Relaxed structures: MnCoB2

Films of MnCoB2 with (100) faces were cut to different thicknesses. Each has the bulk's composition, and bare surfaces. Indices refer to the conventional cell of the ordered crystal (Pmn21). The in-plane lattice was held at the bulk's, and all atoms relaxed.

The (100) surface of MnCoB2 (Pmn21), 4.5 Å film, spin-polarized, relaxed in PBE (Quantum ESPRESSO):
12
Lattice="5.3109 0 0 0 4.0107 0 0 0 16.0214" pbc="T T F"
Mn 3.034 1.566 6.468
B 1.028 2.441 6.549
Co 0.412 0.437 6.61
B 3.866 3.581 6.567
B 4.236 0.535 8.011
B 1.489 1.472 8.011
Co 4.889 2.497 8.011
Mn 2.325 3.511 8.011
Co 0.412 0.437 9.412
B 1.028 2.441 9.473
B 3.866 3.581 9.454
Mn 3.034 1.566 9.553

The (100) surface of MnCoB2 (Pmn21), 6.0 Å film, spin-polarized, relaxed in PBE (Quantum ESPRESSO):
16
Lattice="5.3109 0 0 0 4.0107 0 0 0 17.5321" pbc="T T F"
Mn 3.067 1.561 6.444
B 1.009 2.459 6.579
B 3.906 3.571 6.571
Co 0.406 0.444 6.669
Mn 2.351 3.506 7.926
B 4.201 0.502 8.037
B 1.525 1.51 7.994
Co 4.876 2.49 8.039
Co 0.435 0.484 9.493
B 1.11 2.508 9.495
B 3.786 3.516 9.538
Mn 2.96 1.5 9.606
Co 4.905 2.45 10.863
B 4.302 0.454 10.953
B 1.405 1.566 10.961
Mn 2.244 3.566 11.088

The (100) surface of MnCoB2 (Pmn21), 7.6 Å film, spin-polarized, relaxed in PBE (Quantum ESPRESSO):
20
Lattice="5.3109 0 0 0 4.0107 0 0 0 19.0428" pbc="T T F"
Mn 3.058 1.563 6.455
Co 0.399 0.448 6.645
B 0.992 2.448 6.562
B 3.901 3.571 6.579
Mn 2.325 3.514 7.912
B 4.217 0.506 8.045
B 1.489 1.51 7.997
Co 4.891 2.496 8.062
Co 0.436 0.481 9.521
Mn 2.962 1.499 9.521
B 1.137 2.476 9.521
B 3.785 3.543 9.521
B 4.217 0.506 10.998
B 1.489 1.51 11.045
Co 4.891 2.496 10.98
Mn 2.325 3.514 11.13
Co 0.399 0.448 12.398
B 0.992 2.448 12.481
B 3.901 3.571 12.464
Mn 3.058 1.563 12.588

The (100) surface of MnCoB2 (Pmn21), 9.1 Å film, spin-polarized, relaxed in PBE (Quantum ESPRESSO):
24
Lattice="5.3109 0 0 0 4.0107 0 0 0 20.5535" pbc="T T F"
Mn 3.06 1.564 6.456
Co 0.409 0.445 6.632
B 1.013 2.45 6.558
B 3.9 3.572 6.57
Mn 2.333 3.515 7.929
B 4.229 0.502 8.033
B 1.488 1.506 7.999
Co 4.899 2.496 8.042
Co 0.429 0.491 9.538
Mn 2.991 1.508 9.51
B 1.122 2.478 9.527
B 3.824 3.538 9.522
B 4.189 0.472 11.027
B 1.487 1.533 11.032
Co 4.882 2.496 11.016
Mn 2.32 3.514 11.043
Co 0.412 0.49 12.511
B 1.082 2.508 12.521
Mn 2.978 1.509 12.625
B 3.823 3.512 12.555
Co 4.902 2.45 13.922
B 4.298 0.444 13.995
B 1.411 1.567 13.983
Mn 2.251 3.569 14.098
